Li2H2OSe (Pm)

This crystal was modelled from Li2H2OS (Pm; itself made from NaOH by substitution) by replacing S by Se.

The geometry is from PBE+D3(BJ) (VASP, 520 eV cutoff) under symmetry constraints. Single-point runs followed with the hybrid PBE0@PBE (GPAW) and r2SCAN+rVV10 (VASP).

Computing times, on virtual CPUs of a shared server
Method | k-points | One run
PBE+D3(BJ) (VASP) | 10×10×7 | not given
r2SCAN+rVV10 (VASP) | 10×10×7 | not given
PBE0@PBE (GPAW) | 6×6×4 | 3.6 min on 2 CPUs
One run is the wall time to compute the 6-atom cell from scratch, at fixed geometry with those k-points, plus any analysis of its bands, orbitals and charges, which differs between methods.

A machine-learned potential finds that this structure, once disturbed, distorts and gains at least 80 meV per atom. In PBE+D3(BJ), the conduction edge lies off the points of symmetry and was only roughly located, which at times puts the electron mass 10% or more off.

{"space_group": "Pm (No. 6)", "abc_angstrom": [3.611, 3.709, 5.308], "angles": [90, 95.83, 90], "sites": [["H", "1a", 0.1538, 0, 0.3888], ["H", "1b", 0.0852, 0.5, 0.6611], ["Li", "1a", 0.5042, 0, 0.7665], ["Li", "1b", 0.1983, 0.5, 0.1174], ["O", "1b", 0.3036, 0.5, 0.7857], ["Se", "1a", 0.7549, 0, 0.2805]]}

Property | PBE+D3(BJ) | PBE0@PBE | r2SCAN+rVV10
Band gap (eV) | 2.02 | 3.76 | 2.40
Formation energy (eV/atom) | −1.035 | n/a | n/a
Volume per atom (Å³) | 11.79 | n/a | n/a
Harmonic-mean electron mass (m_e) | 0.394 | n/a | 0.391

In PBE+D3(BJ) the gap is indirect; the valence edge is mainly Se p; the conduction edge is mainly Se p, H s and Se s.